Crystal record: Al4TeS5 (P1)

Al4TeS5 was modelled from Al2Te3 (Cc) by replacing 83.3% of the Te by S in an ordered pattern.

Method
r2SCAN: meta-GGA DFT (our DFT code), gave the structure
HSE06: hybrid DFT (VASP), at the r2SCAN geometry
PBEsol: plane-wave DFT (our DFT code), relaxed for itself

Computing times, on virtual CPUs of a shared AMD EPYC server
Method | k-points | One run
r2SCAN (our DFT code) | 5×5×4 | 1.7 min on 1 CPU
PBEsol (our DFT code) | 5×5×4 | 56 s on 1 CPU
r2SCAN+D3(BJ) (our DFT code) | 5×5×4 | 71 s on 1 CPU
HSE06 (VASP) | 3×3×2 | not given
One run is the wall time to compute the 10-atom cell from scratch, at fixed geometry with those k-points, plus any analysis of its bands, orbitals and charges, which differs between methods.

Spin-orbit coupling is left out of the properties listed below, though the crystal holds Te. The formation energy's elemental references include the S8 molecule.

Structure
data_Al4TeS5
_symmetry_space_group_name_H-M 'P1'
_symmetry_Int_Tables_number 1
_cell_length_a 6.406
_cell_length_b 6.62
_cell_length_c 6.644
_cell_angle_alpha 61.17
_cell_angle_beta 71.22
_cell_angle_gamma 80.89
loop_
_atom_site_label
_atom_site_fract_x
_atom_site_fract_y
_atom_site_fract_z
Al1 0.007 0.1693 0.9102
Al2 0.5043 0.8325 0.0691
Al3 0.5076 0.4881 0.7321
Al4 0.0079 0.4958 0.2192
Te1 0.3398 0.845 0.4601
S1 0.871 0.202 0.2402
S2 0.8852 0.4675 0.6038
S3 0.3884 0.5078 0.0935
S4 0.3851 0.1557 0.7782
S5 0.8832 0.8364 0.9539

Properties
Method | Band gap (eV) | Formation energy (eV/atom) | Volume per atom (Å³) | Mean static permittivity
r2SCAN | 2.14 | −1.114 | 23.37 | 7.8
HSE06 | 2.60 | n/a | n/a | n/a
PBEsol | 1.58 | −0.921 | 22.70 | 8.9

In r2SCAN the gap is direct; the valence edge is mainly Te p and S p; the conduction edge is mainly Al p.

Stability
At 0 K, r2SCAN finds no imaginary vibration at the zone centre. Its r2SCAN energy of mixing from Al2Te3 and Al2S3 in the Cc structure is +31 meV/atom.